Relaxed structures: In2PAs

Biaxial strain was applied to In2PAs in the (001) plane. Positive strain is tensile. The atoms and the rest of the lattice relaxed, so that the only stress is the imposed one.

In2PAs (P-4m2), -3% biaxial strain in the (001) plane, relaxed in PBE (Quantum ESPRESSO):
{"group": "P-4m2", "cell": {"a": 4.163, "c": 6.262}, "sites": [["As", "1c", 0.5, 0.5, 0.5], ["In", "2g", 0, 0.5, 0.2415], ["P", "1a", 0, 0, 0]]}

In2PAs (P-4m2), -1.5% biaxial strain in the (001) plane, relaxed in PBE (Quantum ESPRESSO):
{"group": "P-4m2", "cell": {"a": 4.227, "c": 6.168}, "sites": [["As", "1c", 0.5, 0.5, 0.5], ["In", "2g", 0, 0.5, 0.2414], ["P", "1a", 0, 0, 0]]}

In2PAs (P-4m2), +1.5% biaxial strain in the (001) plane, relaxed in PBE (Quantum ESPRESSO):
{"group": "P-4m2", "cell": {"a": 4.356, "c": 5.971}, "sites": [["As", "1c", 0.5, 0.5, 0.5], ["In", "2g", 0, 0.5, 0.2413], ["P", "1a", 0, 0, 0]]}

In2PAs (P-4m2), +3% biaxial strain in the (001) plane, relaxed in PBE (Quantum ESPRESSO):
{"group": "P-4m2", "cell": {"a": 4.42, "c": 5.873}, "sites": [["As", "1c", 0.5, 0.5, 0.5], ["In", "2g", 0, 0.5, 0.2412], ["P", "1a", 0, 0, 0]]}

In2PAs (P-4m2), +3% biaxial strain in the (001) plane, other dimensions held, relaxed in PBE (Quantum ESPRESSO):
{"group": "P-4m2", "cell": {"a": 4.42, "c": 6.072}, "sites": [["As", "1c", 0.5, 0.5, 0.5], ["In", "2g", 0, 0.5, 0.2415], ["P", "1a", 0, 0, 0]]}
